Crystal record: TiNi3Al2 (P4/mmm)

TiNi3Al2 was built from TiFe3Al2 (P4/mmm) by replacing Fe by Ni.

We optimised the atoms and lattice with plane-wave PBEsol in our DFT code, keeping the symmetry. We then ran MS1 (VASP) on the result. For comparison we relaxed it with the machine-learned potential PET-OMat-S and r2SCAN (our DFT code).

Computing times, on virtual CPUs of a shared Intel Xeon server
Method | k-points | One run
PBEsol (our DFT code) | 13×13×4 | 88 s on 1 CPU
r2SCAN (our DFT code) | 13×13×4 | 65 s on 1 CPU
MS1 (VASP) | 13×13×4 | not given
PET-OMat-S | n/a | under 1 s on 1 CPU
PBEsol+DMFT (w2dynamics) | 16×16×6 | not given
One run is the wall time to compute the 6-atom cell from scratch, at fixed geometry with those k-points, plus any analysis of its bands, orbitals and charges, which differs between methods. DMFT's k-points and times are for primitive cells, which can have fewer atoms, and one run covers its bands and all the iterations of its loop.

The properties listed below are for a state with no moment on Ni. MS1 is a meta-GGA “made simple”, with one fitted parameter. The density of states is a broadened average over interpolated bands, and can be 20% or more from the value at the Fermi level itself.

The crystal is tetragonal (P4/mmm). Its primitive cell in extended XYZ format, in Å:
6
Lattice="2.8322 0 0 0 2.8322 0 0 0 9.1035" pbc="T T T"
Al 0 0 3.092
Al 0 0 6.011
Ti 0 0 0
Ni 1.416 1.416 4.552
Ni 1.416 1.416 1.658
Ni 1.416 1.416 7.445

Property | PBEsol | PET-OMat-S | r2SCAN | MS1
Formation energy (eV/atom) | −0.584 | −0.565 | −0.580 | n/a
Volume per atom (Å³) | 12.17 | 12.52 | 12.26 | n/a
Bulk modulus (GPa) | n/a | 155 | 174 | n/a
Density of states at E_F (states/eV per atom) | 0.82 | n/a | 0.74 | 0.72
Highest phonon at Γ (cm⁻¹) | 338 | 318 | 344 | n/a

It has no band gap in PBEsol, and the states at the Fermi level are mainly Ni d and Ti d. Dynamical mean-field theory (PBEsol+DMFT in w2dynamics; U = 8.5 eV and J = 0.93 eV on Ni d; U = 3.7 eV and J = 0.57 eV on Ti d) describes the paramagnet at 600 K. Such results depend on U and J. The paramagnet is a Fermi liquid. It has a mass enhancement of 1.3 and no large unscreened d moment.

At 0 K, PBEsol finds no imaginary vibration at the zone centre.